Relaxed structures: Mg3MnZn2O6

The Zn and Mn atoms of Mg3MnZn2O6 were arranged in different patterns on the sites that they share. All patterns used one cell of 24 atoms with 6 of these sites, and the atoms and the lattice relaxed.

Mg3MnZn2O6 (P3m1), P3m1 order with 25% unlike pairs, spin-polarized, not the ground state, relaxed in PBEsol:
{"group": "P3m1", "cell": {"a": 3.28, "c": 15.532}, "sites": [["Mg", "1a", 0, 0, 0.166], ["Mg", "1a", 0, 0, 0.8373], ["Mg", "1c", "2/3", "1/3", 0.3316], ["Mn", "1a", 0, 0, 0.4992], ["O", "1a", 0, 0, 0.0382], ["O", "1a", 0, 0, 0.3685], ["O", "1a", 0, 0, 0.7087], ["O", "1c", "2/3", "1/3", 0.2044], ["O", "1c", "2/3", "1/3", 0.5426], ["O", "1c", "2/3", "1/3", 0.8722], ["Zn", "1c", "2/3", "1/3", 0.6712], ["Zn", "1c", "2/3", "1/3", 0.9994]]}

Mg3MnZn2O6 (P3m1), P3m1 order with 12% unlike pairs, spin-polarized, relaxed in PBEsol:
{"group": "P3m1", "cell": {"a": 3.28, "c": 31.057}, "sites": [["Mg", "1a", 0, 0, 0.3295], ["Mg", "1a", 0, 0, 0.8359], ["Mg", "1b", "1/3", "2/3", 0.0834], ["Mg", "1b", "1/3", "2/3", 0.4116], ["Mg", "1b", "1/3", "2/3", 0.5824], ["Mg", "1b", "1/3", "2/3", 0.9188], ["Mn", "1a", 0, 0, 0.4983], ["Mn", "1b", "1/3", "2/3", 0.7521], ["O", "1a", 0, 0, 0.0657], ["O", "1a", 0, 0, 0.2307], ["O", "1a", 0, 0, 0.3937], ["O", "1a", 0, 0, 0.5635], ["O", "1a", 0, 0, 0.7296], ["O", "1a", 0, 0, 0.8994], ["O", "1b", "1/3", "2/3", 0.1475], ["O", "1b", "1/3", "2/3", 0.3129], ["O", "1b", "1/3", "2/3", 0.4761], ["O", "1b", "1/3", "2/3", 0.6462], ["O", "1b", "1/3", "2/3", 0.8173], ["O", "1b", "1/3", "2/3", 0.9826], ["Zn", "1a", 0, 0, 0.0022], ["Zn", "1a", 0, 0, 0.1666], ["Zn", "1a", 0, 0, 0.6658], ["Zn", "1b", "1/3", "2/3", 0.2489]]}

Mg3MnZn2O6 (P3m1), P3m1 order with 0% unlike pairs, spin-polarized, relaxed in PBEsol:
{"group": "P3m1", "cell": {"a": 3.281, "c": 15.518}, "sites": [["Mg", "1a", 0, 0, 0.6623], ["Mg", "1b", "1/3", "2/3", 0.1689], ["Mg", "1b", "1/3", "2/3", 0.8269], ["Mn", "1a", 0, 0, 0.0005], ["O", "1a", 0, 0, 0.1308], ["O", "1a", 0, 0, 0.4636], ["O", "1a", 0, 0, 0.7906], ["O", "1b", "1/3", "2/3", 0.2965], ["O", "1b", "1/3", "2/3", 0.6285], ["O", "1b", "1/3", "2/3", 0.9558], ["Zn", "1a", 0, 0, 0.3358], ["Zn", "1b", "1/3", "2/3", 0.5006]]}
